Relaxed structures: CrGe2

In CrGe2, every Cr atom was replaced by Mo or W. Each began in the structure of CrGe2, and the atoms and the lattice relaxed within its symmetry.

CrGe2 (P6222), relaxed in LDA (GPAW):
{"group": "P6_222", "cell": {"a": 4.586, "c": 6.502}, "sites": [["Cr", "3c", 0, 0.5, "2/3"], ["Ge", "6i", 0.1686, 0.3372, 0]]}

CrGe2 (P6222), relaxed in LAK (VASP):
{"group": "P6_222", "cell": {"a": 4.678, "c": 6.644}, "sites": [["Cr", "3c", 0, 0.5, "2/3"], ["Ge", "6i", 0.1679, 0.3357, 0]]}

WGe2 (P6222), relaxed in LAK (VASP):
{"group": "P6_222", "cell": {"a": 4.832, "c": 6.826}, "sites": [["Ge", "6i", 0.1661, 0.3323, 0], ["W", "3c", 0, 0.5, "2/3"]]}

WGe2 (P6222), held on the lattice of CrGe2, relaxed in r2SCAN (our DFT code):
{"group": "P6_222", "cell": {"a": 4.64, "c": 6.568}, "sites": [["Ge", "6i", 0.1655, 0.331, 0], ["W", "3c", 0, 0.5, "2/3"]]}

WGe2 (P6222), held on the lattice of CrGe2, relaxed in PBEsol (our DFT code):
{"group": "P6_222", "cell": {"a": 4.622, "c": 6.553}, "sites": [["Ge", "6i", 0.1656, 0.3312, 0], ["W", "3c", 0, 0.5, "2/3"]]}

WGe2 (P6222), held on the lattice of CrGe2, relaxed in LDA (GPAW):
{"group": "P6_222", "cell": {"a": 4.586, "c": 6.501}, "sites": [["Ge", "6i", 0.1657, 0.3314, 0], ["W", "3c", 0, 0.5, "2/3"]]}

WGe2 (P6222), held on the lattice of CrGe2, relaxed in LAK (VASP):
{"group": "P6_222", "cell": {"a": 4.678, "c": 6.643}, "sites": [["Ge", "6i", 0.1656, 0.3313, 0], ["W", "3c", 0, 0.5, "2/3"]]}

WGe2 (P6222), held on the lattice of CrGe2, relaxed in HSE06 (our DFT code):
{"group": "P6_222", "cell": {"a": 4.61, "c": 6.533}, "sites": [["Ge", "6i", 0.1653, 0.3307, 0], ["W", "3c", 0, 0.5, "2/3"]]}
